Crystal record: Hf3S3Se2Te (R3)

The starting structure is that of HfSe2 (P-3m1), with 1/2 of the Se replaced by S and 1/6 of the Se replaced by Te in one ordered arrangement.

How was it computed?
r2SCAN+D3(BJ): meta-GGA DFT (our DFT code), gave the structure
HSE06+D3(BJ): hybrid DFT (our DFT code), relaxed for itself
rVV10: plane-wave DFT (our DFT code), relaxed for itself

Computing times, on virtual CPUs of a shared AMD EPYC server
Method | k-points | One run
r2SCAN+D3(BJ) (our DFT code) | 6×6×6 | 2.8 min on 1 CPU
rVV10 (our DFT code) | 6×6×6 | 1.7 min on 1 CPU
SCAN+rVV10 (VASP) | 6×6×6 | not given
r2SCAN+D3(BJ)-ATM+SOC (our DFT code) | 6×6×6 | 2.2 min on 4 CPUs
DD-RSH-CAM (our DFT code) | 4×4×4 | 2.1 min on 2 CPUs
HSE06+D3(BJ) (our DFT code) | 6×6×6 | 1.8 min on 8 CPUs
One run is the wall time to compute the 9-atom cell from scratch, at fixed geometry with those k-points, plus any analysis of its bands, orbitals and charges, which differs between methods. One run of DD-RSH-CAM (our DFT code) leaves out the run for its permittivity.

Spin-orbit coupling is left out of the properties listed below, though the crystal holds Te. The formation energy's elemental references include the S8 molecule. HSE06+D3(BJ) (our DFT code): In tests on layered crystals, this functional made a layer's own lattice about 1% too small, and put the layers about 3% too close.

Where are the atoms?
The crystal is trigonal (R3). Its primitive cell in POSCAR format:
Hf3S3Se2Te
1.0
3.226 1.8625 6.2269
-3.226 1.8625 6.2269
0 -3.7251 6.2269
S Se Te Hf
3 2 1 3
Direct
0.0824 0.7408 0.4124
0.7408 0.4124 0.0824
0.4124 0.0824 0.7408
0.587 0.587 0.587
0.9203 0.9203 0.9203
0.239 0.239 0.239
0.3394 0.6773 0.0015
0.0015 0.3394 0.6773
0.6773 0.0015 0.3394

What is known of its stability?
At 0 K, r2SCAN+D3(BJ) finds no imaginary vibration at the zone centre.

What does the calculation predict?
Band gap (eV): r2SCAN+D3(BJ) gives 0.72, HSE06+D3(BJ) gives 0.87, rVV10 gives 0.42
Formation energy (eV/atom): r2SCAN+D3(BJ) gives −1.617, HSE06+D3(BJ) gives −1.603, rVV10 gives −1.392
Volume per atom (Å³): r2SCAN+D3(BJ) gives 24.94, HSE06+D3(BJ) gives 23.41, rVV10 gives 25.39
Bulk modulus (GPa): rVV10 gives 35

In r2SCAN+D3(BJ) the gap is indirect; the valence edge is mainly Se p, Te p and S p; the conduction edge is mainly Hf d. LDA in the program VASP disagrees on the band gap, giving 0.00 eV.